Relaxed structures: CdZnSi2As4

In CdZnSi2As4, a fraction x of the Si atoms was replaced by Ge. Every composition used one cell of 8 atoms with 2 of these sites, and the atoms and the lattice relaxed.

CdZnSi2As4 (I-4), relaxed in LDA+U (VASP):
{"group": "I-4", "cell": {"a": 5.675, "c": 10.916}, "sites": [["As", "8g", 0.2286, 0.2379, 0.6305], ["Cd", "2a", 0, 0, 0], ["Si", "2b", 0, 0, 0.5], ["Si", "2d", 0, 0.5, 0.75], ["Zn", "2c", 0, 0.5, 0.25]]}

CdZnSi2As4 (I-4), relaxed in vdW-DF3-opt2 (Quantum ESPRESSO):
{"group": "I-4", "cell": {"a": 5.782, "c": 11.061}, "sites": [["As", "8g", 0.2258, 0.2389, 0.63], ["Cd", "2a", 0, 0, 0], ["Si", "2b", 0, 0, 0.5], ["Si", "2d", 0, 0.5, 0.75], ["Zn", "2c", 0, 0.5, 0.25]]}

CdZnSi2As4 (I-4), relaxed in HSEsol (VASP):
{"group": "I-4", "cell": {"a": 5.707, "c": 10.899}, "sites": [["As", "8g", 0.2233, 0.2396, 0.6298], ["Cd", "2a", 0, 0, 0], ["Si", "2b", 0, 0, 0.5], ["Si", "2d", 0, 0.5, 0.75], ["Zn", "2c", 0, 0.5, 0.25]]}

CdZnSi2As4 (I-4), relaxed in LDA (SIESTA):
{"group": "I-4", "cell": {"a": 5.709, "c": 10.944}, "sites": [["As", "8g", 0.2276, 0.2396, 0.6297], ["Cd", "2a", 0, 0, 0], ["Si", "2b", 0, 0, 0.5], ["Si", "2d", 0, 0.5, 0.75], ["Zn", "2c", 0, 0.5, 0.25]]}

CdZnSiGeAs4 (I-4), relaxed in r2SCAN (our DFT code):
{"group": "I-4", "cell": {"a": 5.781, "c": 11.15}, "sites": [["As", "8g", 0.229, 0.2448, 0.6326], ["Cd", "2a", 0, 0, 0], ["Ge", "2b", 0, 0, 0.5], ["Si", "2d", 0, 0.5, 0.75], ["Zn", "2c", 0, 0.5, 0.25]]}

CdZnSiGeAs4 (I-4), relaxed in LDA+U (VASP):
{"group": "I-4", "cell": {"a": 5.704, "c": 11.064}, "sites": [["As", "8g", 0.234, 0.2433, 0.633], ["Cd", "2a", 0, 0, 0], ["Ge", "2b", 0, 0, 0.5], ["Si", "2d", 0, 0.5, 0.75], ["Zn", "2c", 0, 0.5, 0.25]]}

CdZnSiGeAs4 (I-4), relaxed in vdW-DF3-opt2 (Quantum ESPRESSO):
{"group": "I-4", "cell": {"a": 5.811, "c": 11.24}, "sites": [["As", "8g", 0.2315, 0.2447, 0.6326], ["Cd", "2a", 0, 0, 0], ["Ge", "2b", 0, 0, 0.5], ["Si", "2d", 0, 0.5, 0.75], ["Zn", "2c", 0, 0.5, 0.25]]}

CdZnSiGeAs4 (I-4), relaxed in HSEsol (VASP):
{"group": "I-4", "cell": {"a": 5.736, "c": 11.058}, "sites": [["As", "8g", 0.2287, 0.2449, 0.6323], ["Cd", "2a", 0, 0, 0], ["Ge", "2b", 0, 0, 0.5], ["Si", "2d", 0, 0.5, 0.75], ["Zn", "2c", 0, 0.5, 0.25]]}

CdZnSiGeAs4 (I-4), relaxed in LDA (SIESTA):
{"group": "I-4", "cell": {"a": 5.74, "c": 11.128}, "sites": [["As", "8g", 0.2337, 0.2457, 0.6326], ["Cd", "2a", 0, 0, 0], ["Ge", "2b", 0, 0, 0.5], ["Si", "2d", 0, 0.5, 0.75], ["Zn", "2c", 0, 0.5, 0.25]]}

CdZnGe2As4 (I-4), relaxed in LDA+U (VASP):
{"group": "I-4", "cell": {"a": 5.737, "c": 11.193}, "sites": [["As", "8g", 0.2375, 0.7603, 0.3697], ["Cd", "2a", 0, 0, 0], ["Ge", "2b", 0, 0, 0.5], ["Ge", "2d", 0, 0.5, 0.75], ["Zn", "2c", 0, 0.5, 0.25]]}

CdZnGe2As4 (I-4), relaxed in vdW-DF3-opt2 (Quantum ESPRESSO):
{"group": "I-4", "cell": {"a": 5.851, "c": 11.379}, "sites": [["As", "8g", 0.2377, 0.2384, 0.6298], ["Cd", "2a", 0, 0, 0], ["Ge", "2b", 0, 0, 0.5], ["Ge", "2d", 0, 0.5, 0.75], ["Zn", "2c", 0, 0.5, 0.25]]}

CdZnGe2As4 (I-4), relaxed in HSEsol (VASP):
{"group": "I-4", "cell": {"a": 5.771, "c": 11.19}, "sites": [["As", "8g", 0.2344, 0.2392, 0.6297], ["Cd", "2a", 0, 0, 0], ["Ge", "2b", 0, 0, 0.5], ["Ge", "2d", 0, 0.5, 0.75], ["Zn", "2c", 0, 0.5, 0.25]]}

CdZnGe2As4 (I-4), relaxed in LDA (SIESTA):
{"group": "I-4", "cell": {"a": 5.783, "c": 11.276}, "sites": [["As", "8g", 0.2392, 0.7597, 0.3705], ["Cd", "2a", 0, 0, 0], ["Ge", "2b", 0, 0, 0.5], ["Ge", "2d", 0, 0.5, 0.75], ["Zn", "2c", 0, 0.5, 0.25]]}
